Relaxed structures: ZnAg

In ZnAg, a fraction x of the Ag atoms was replaced by Cu. Every composition used one cell of 8 atoms with 4 of these sites, and the atoms and the lattice relaxed.

ZnAg (Fd-3m), relaxed in optPBE-vdW (VASP):
{"group": "Fd-3m", "origin": 2, "cell": {"a": 8.119}, "sites": [["Ag", "16d", 0, 0, 0.5], ["Zn", "16c", 0, 0, 0]]}

ZnAg (Fd-3m), relaxed in r2SCAN+SOC (our DFT code):
{"group": "Fd-3m", "origin": 2, "cell": {"a": 7.958}, "sites": [["Ag", "16d", 0, 0, 0.5], ["Zn", "16c", 0, 0, 0]]}

ZnAg (Fd-3m), relaxed in HSE12 (our DFT code):
{"group": "Fd-3m", "origin": 2, "cell": {"a": 8.044}, "sites": [["Ag", "16d", 0, 0, 0.5], ["Zn", "16c", 0, 0, 0]]}

ZnAg (Fd-3m), relaxed in LDA (CP2K):
{"group": "Fd-3m", "origin": 2, "cell": {"a": 7.831}, "sites": [["Ag", "16d", 0, 0, 0.5], ["Zn", "16c", 0, 0, 0]]}

Zn4CuAg3 (R-3m), relaxed in PBEsol (our DFT code):
{"group": "R-3m", "cell": {"a": 5.536, "c": 13.248}, "sites": [["Ag", "9d", 0, 0.5, 0.5], ["Cu", "3a", 0, 0, 0], ["Zn", "3b", 0, 0, 0.5], ["Zn", "9e", 0, 0.5, 0]]}

Zn4CuAg3 (R-3m), relaxed in optPBE-vdW (VASP):
{"group": "R-3m", "cell": {"a": 5.683, "c": 13.643}, "sites": [["Ag", "9d", 0, 0.5, 0.5], ["Cu", "3a", 0, 0, 0], ["Zn", "3b", 0, 0, 0.5], ["Zn", "9e", 0, 0.5, 0]]}

Zn4CuAg3 (R-3m), relaxed in LDA (CP2K):
{"group": "R-3m", "cell": {"a": 5.496, "c": 13.108}, "sites": [["Ag", "9d", 0, 0.5, 0.5], ["Cu", "3a", 0, 0, 0], ["Zn", "3b", 0, 0, 0.5], ["Zn", "9e", 0, 0.5, 0]]}

Zn2CuAg (Imma), relaxed in PBEsol (our DFT code):
{"group": "Imma", "cell": {"a": 5.424, "b": 5.482, "c": 7.477}, "sites": [["Ag", "4a", 0, 0, 0], ["Cu", "4d", 0.25, 0.25, 0.75], ["Zn", "4b", 0, 0, 0.5], ["Zn", "4c", 0.25, 0.25, 0.25]]}

Zn2CuAg (Imma), relaxed in optPBE-vdW (VASP):
{"group": "Imma", "cell": {"a": 5.56, "b": 5.619, "c": 7.712}, "sites": [["Ag", "4a", 0, 0, 0], ["Cu", "4d", 0.25, 0.25, 0.75], ["Zn", "4b", 0, 0, 0.5], ["Zn", "4c", 0.25, 0.25, 0.25]]}

Zn2CuAg (Imma), relaxed in r2SCAN+SOC (our DFT code):
{"group": "Imma", "cell": {"a": 5.471, "b": 5.519, "c": 7.492}, "sites": [["Ag", "4a", 0, 0, 0], ["Cu", "4d", 0.25, 0.25, 0.75], ["Zn", "4b", 0, 0, 0.5], ["Zn", "4c", 0.25, 0.25, 0.25]]}

Zn2CuAg (Imma), relaxed in HSE06 (our DFT code):
{"group": "Imma", "cell": {"a": 5.512, "b": 5.559, "c": 7.692}, "sites": [["Ag", "4a", 0, 0, 0], ["Cu", "4d", 0.25, 0.25, 0.75], ["Zn", "4b", 0, 0, 0.5], ["Zn", "4c", 0.25, 0.25, 0.25]]}

Zn2CuAg (Imma), relaxed in HSE12 (our DFT code):
{"group": "Imma", "cell": {"a": 5.512, "b": 5.559, "c": 7.69}, "sites": [["Ag", "4a", 0, 0, 0], ["Cu", "4d", 0.25, 0.25, 0.75], ["Zn", "4b", 0, 0, 0.5], ["Zn", "4c", 0.25, 0.25, 0.25]]}

Zn2CuAg (Imma), relaxed in LDA (CP2K):
{"group": "Imma", "cell": {"a": 5.382, "b": 5.456, "c": 7.384}, "sites": [["Ag", "4a", 0, 0, 0], ["Cu", "4d", 0.25, 0.25, 0.75], ["Zn", "4b", 0, 0, 0.5], ["Zn", "4c", 0.25, 0.25, 0.25]]}

Zn4Cu3Ag (R-3m), relaxed in PBEsol (our DFT code):
{"group": "R-3m", "cell": {"a": 5.297, "c": 12.969}, "sites": [["Ag", "3a", 0, 0, 0], ["Cu", "9d", 0, 0.5, 0.5], ["Zn", "3b", 0, 0, 0.5], ["Zn", "9e", 0, 0.5, 0]]}

Zn4Cu3Ag (R-3m), relaxed in optPBE-vdW (VASP):
{"group": "R-3m", "cell": {"a": 5.439, "c": 13.318}, "sites": [["Ag", "3a", 0, 0, 0], ["Cu", "9d", 0, 0.5, 0.5], ["Zn", "3b", 0, 0, 0.5], ["Zn", "9e", 0, 0.5, 0]]}

Zn4Cu3Ag (R-3m), relaxed in LDA (CP2K):
{"group": "R-3m", "cell": {"a": 5.255, "c": 12.861}, "sites": [["Ag", "3b", 0, 0, 0.5], ["Cu", "9e", 0, 0.5, 0], ["Zn", "3a", 0, 0, 0], ["Zn", "9d", 0, 0.5, 0.5]]}

ZnCu (Fd-3m), relaxed in r2SCAN (our DFT code):
{"group": "Fd-3m", "origin": 2, "cell": {"a": 7.367}, "sites": [["Cu", "16d", 0, 0, 0.5], ["Zn", "16c", 0, 0, 0]]}

ZnCu (Fd-3m), relaxed in PBEsol (our DFT code):
{"group": "Fd-3m", "origin": 2, "cell": {"a": 7.338}, "sites": [["Cu", "16d", 0, 0, 0.5], ["Zn", "16c", 0, 0, 0]]}

ZnCu (Fd-3m), relaxed in optPBE-vdW (VASP):
{"group": "Fd-3m", "origin": 2, "cell": {"a": 7.533}, "sites": [["Cu", "16d", 0, 0, 0.5], ["Zn", "16c", 0, 0, 0]]}

ZnCu (Fd-3m), relaxed in r2SCAN+SOC (our DFT code):
{"group": "Fd-3m", "origin": 2, "cell": {"a": 7.367}, "sites": [["Cu", "16d", 0, 0, 0.5], ["Zn", "16c", 0, 0, 0]]}

ZnCu (Fd-3m), relaxed in HSE06 (our DFT code):
{"group": "Fd-3m", "origin": 2, "cell": {"a": 7.485}, "sites": [["Cu", "16d", 0, 0, 0.5], ["Zn", "16c", 0, 0, 0]]}

ZnCu (Fd-3m), relaxed in LDA (CP2K):
{"group": "Fd-3m", "origin": 2, "cell": {"a": 7.28}, "sites": [["Cu", "16d", 0, 0, 0.5], ["Zn", "16c", 0, 0, 0]]}
